Relaxed structures: Mn3Ge

In Mn3Ge, a fraction x of the Ge atoms was replaced by Si. Every composition used one cell of 16 atoms with 4 of these sites, and the atoms and the lattice relaxed.

Mn3Ge (Fm-3m), spin-polarized, relaxed in r2SCAN (doubtful):
{"group": "Fm-3m", "cell": {"a": 5.909}, "sites": [["Ge", "4b", 0, 0, 0.5], ["Mn", "4a", 0, 0, 0], ["Mn", "8c", 0.25, 0.25, 0.25]]}

Mn12SiGe3 (Pm-3m), spin-polarized, relaxed in PBEsol (doubtful):
{"group": "Pm-3m", "cell": {"a": 5.646}, "sites": [["Ge", "3d", 0, 0, 0.5], ["Mn", "1a", 0, 0, 0], ["Mn", "3c", 0, 0.5, 0.5], ["Mn", "8g", 0.2526, 0.2526, 0.2526], ["Si", "1b", 0.5, 0.5, 0.5]]}

Mn12SiGe3 (Pm-3m), spin-polarized, relaxed in r2SCAN+rVV10 (doubtful: the cells may be in different spin or electronic states, so their differences needn't come from the stated change):
{"group": "Pm-3m", "cell": {"a": 5.859}, "sites": [["Ge", "3d", 0, 0, 0.5], ["Mn", "1a", 0, 0, 0], ["Mn", "3c", 0, 0.5, 0.5], ["Mn", "8g", 0.2526, 0.2526, 0.2526], ["Si", "1b", 0.5, 0.5, 0.5]]}

Mn12SiGe3 (Pm-3m), spin-polarized, relaxed in HSE06 (doubtful):
{"group": "Pm-3m", "cell": {"a": 6.344}, "sites": [["Ge", "3d", 0, 0, 0.5], ["Mn", "1a", 0, 0, 0], ["Mn", "3c", 0, 0.5, 0.5], ["Mn", "8g", 0.2544, 0.2544, 0.2544], ["Si", "1b", 0.5, 0.5, 0.5]]}

Mn6SiGe (P4/mmm), spin-polarized, relaxed in r2SCAN (doubtful):
{"group": "P4/mmm", "cell": {"a": 4.134, "c": 5.869}, "sites": [["Ge", "1c", 0.5, 0.5, 0], ["Mn", "1a", 0, 0, 0], ["Mn", "1d", 0.5, 0.5, 0.5], ["Mn", "4i", 0, 0.5, 0.255], ["Si", "1b", 0, 0, 0.5]]}

Mn6SiGe (P4/mmm), spin-polarized, relaxed in PBEsol (doubtful):
{"group": "P4/mmm", "cell": {"a": 3.971, "c": 5.627}, "sites": [["Ge", "1c", 0.5, 0.5, 0], ["Mn", "1a", 0, 0, 0], ["Mn", "1d", 0.5, 0.5, 0.5], ["Mn", "4i", 0, 0.5, 0.2548], ["Si", "1b", 0, 0, 0.5]]}

Mn6SiGe (P4/mmm), spin-polarized, relaxed in r2SCAN+rVV10 (doubtful: the cells may be in different spin or electronic states, so their differences needn't come from the stated change):
{"group": "P4/mmm", "cell": {"a": 4.117, "c": 5.857}, "sites": [["Ge", "1c", 0.5, 0.5, 0], ["Mn", "1a", 0, 0, 0], ["Mn", "1d", 0.5, 0.5, 0.5], ["Mn", "4i", 0, 0.5, 0.2549], ["Si", "1b", 0, 0, 0.5]]}

Mn12Si3Ge (Pm-3m), spin-polarized, relaxed in r2SCAN (doubtful):
{"group": "Pm-3m", "cell": {"a": 5.593}, "sites": [["Ge", "1a", 0, 0, 0], ["Mn", "1b", 0.5, 0.5, 0.5], ["Mn", "3d", 0, 0, 0.5], ["Mn", "8g", 0.2523, 0.2523, 0.2523], ["Si", "3c", 0, 0.5, 0.5]]}

Mn12Si3Ge (Pm-3m), spin-polarized, relaxed in HSE06 (doubtful):
{"group": "Pm-3m", "cell": {"a": 5.604}, "sites": [["Ge", "1a", 0, 0, 0], ["Mn", "1b", 0.5, 0.5, 0.5], ["Mn", "3d", 0, 0, 0.5], ["Mn", "8g", 0.2525, 0.2525, 0.2525], ["Si", "3c", 0, 0.5, 0.5]]}

Mn3Si (Fm-3m), spin-polarized, relaxed in r2SCAN+rVV10 (doubtful: the cells may be in different spin or electronic states, so their differences needn't come from the stated change):
{"group": "Fm-3m", "cell": {"a": 5.558}, "sites": [["Mn", "4a", 0, 0, 0], ["Mn", "8c", 0.25, 0.25, 0.25], ["Si", "4b", 0, 0, 0.5]]}
